Monoclinic Nb2TaC2 from first principles

Nb2TaC2 was built from Zr2TaC2 (C2/c) by replacing Zr by Nb.

How was it computed?
r2SCAN: meta-GGA DFT, gave the structure
HSE06: hybrid DFT, relaxed for itself
PBEsol: plane-wave DFT, relaxed for itself
PET-OMat-S: machine-learned potential, relaxed for itself

Computing times, on virtual CPUs of a shared AMD EPYC server
Method | k-points | One run
r2SCAN | 6×6×6 | 52 s on 1 CPU
PBEsol | 6×6×6 | 46 s on 1 CPU
r2SCAN+D3(BJ)-ATM | 6×6×6 | 78 s on 1 CPU
HSE06 | 6×6×6 | 58 s on 4 CPUs
PET-OMat-S | n/a | under 1 s on 1 CPU
One run is the wall time to compute the 10-atom cell from scratch, at fixed geometry with those k-points, plus any analysis of its bands, orbitals and charges, which differs between methods.

The formation energy's elemental references include diamond-cubic C. HSE06 tends to make a metal's bands too wide and its moments too large, so a GGA is often nearer to measurement. The density of states is a broadened average over interpolated bands, and can be 20% or more from the value at the Fermi level itself.

Where are the atoms?
The crystal is monoclinic (C2/c). Its primitive cell in extended XYZ format, in Å:
10
Lattice="2.7262 -4.6797 -0.0587 2.7262 4.6797 -0.0587 -1.7805 0 5.1534" pbc="T T T"
C 4.074 -0.762 -0.087
C -0.402 0.762 5.123
C 0.488 -0.762 2.547
C 3.184 0.762 2.489
Nb 2.281 -3.973 1.23
Nb 1.391 3.973 3.806
Nb 2.281 2.35 1.23
Nb 1.391 -2.35 3.806
Ta 2.281 -0.692 1.23
Ta 1.391 0.692 3.806

What does the calculation predict?
Property | r2SCAN | HSE06 | PBEsol | PET-OMat-S
Formation energy (eV/atom) | −0.688 | −0.723 | −0.642 | −0.590
Volume per atom (Å³) | 13.05 | 12.88 | 12.80 | 13.28
Bulk modulus (GPa) | 245 | 257 | 251 | 228
Density of states at E_F (states/eV per atom) | 0.36 | 0.29 | 0.38 | n/a
Shear modulus (GPa) | 139 | 150 | 148 | 136
Debye temperature from elasticity (K) | 526 | 545 | 540 | 521
Highest phonon at Γ (cm⁻¹) | n/a | 710 | 696 | 684

It has no band gap in r2SCAN, and the states at the Fermi level are mainly Nb d and Ta d. It has none in HSE06 either.

What is known of its stability?
At 0 K, PBEsol finds no imaginary vibration at the zone centre.